RuNi4Ga5 (P4/mmm)

The starting structure is a calculated one from the Alexandria database (agm006112668).

How was it computed?
We optimised the atoms and lattice with plane-wave r2SCAN in our DFT code, keeping the symmetry. We then ran the hybrid HSE06 (our DFT code) on the result. For comparison we relaxed it with PBEsol (our DFT code) and the machine-learned potential MACE-MPA-0.

Computing times, on virtual CPUs of a shared AMD EPYC server
Method | k-points | One run
r2SCAN (our DFT code) | 11×11×2 | 57 s on 1 CPU
r2SCAN (VASP) | 11×11×2 | not given
PBEsol (our DFT code) | 11×11×2 | 29 s on 1 CPU
r2SCAN-L (VASP) | 11×11×2 | not given
r2SCAN+rVV10 (our DFT code) | 11×11×2 | 27 s on 1 CPU
HSE06 (our DFT code) | 10×10×2 | 39 s on 6 CPUs
MACE-MPA-0 | n/a | under 1 s on 1 CPU
One run is the wall time to compute the 10-atom cell from scratch, at fixed geometry with those k-points, plus any analysis of its bands, orbitals and charges, which differs between methods.

The properties listed below are for a state with no moment on Ni. HSE06 tends to make a metal's bands too wide and its moments too large, so a GGA is often nearer to measurement. The density of states is a broadened average over interpolated bands, and can be 20% or more from the value at the Fermi level itself.

Where are the atoms?
The crystal is tetragonal (P4/mmm). Its primitive cell in extended XYZ format, in Å:
10
Lattice="2.9541 0 0 0 2.9541 0 0 0 14.0702" pbc="T T T"
Ni 0 0 2.895
Ni 0 0 11.175
Ni 0 0 5.637
Ni 0 0 8.433
Ga 1.477 1.477 7.035
Ga 1.477 1.477 1.472
Ga 1.477 1.477 12.598
Ga 1.477 1.477 4.269
Ga 1.477 1.477 9.801
Ru 0 0 0

What does the calculation predict?
Property | r2SCAN | HSE06 | PBEsol | MACE-MPA-0
Formation energy (eV/atom) | −0.360 | n/a | −0.397 | −0.367
Volume per atom (Å³) | 12.28 | n/a | 12.20 | 12.76
Bulk modulus (GPa) | n/a | n/a | 184 | 161
Density of states at E_F (states/eV per atom) | 0.46 | 0.30 | 0.48 | n/a
Shear modulus (GPa) | n/a | n/a | 64 | 50
Debye temperature from elasticity (K) | n/a | n/a | 381 | 339
Highest phonon at Γ (cm⁻¹) | n/a | n/a | 239 | 216

It has no band gap in r2SCAN. It has none in HSE06 either.

What is known of its stability?
At 0 K, PBEsol finds no imaginary vibration at the zone centre.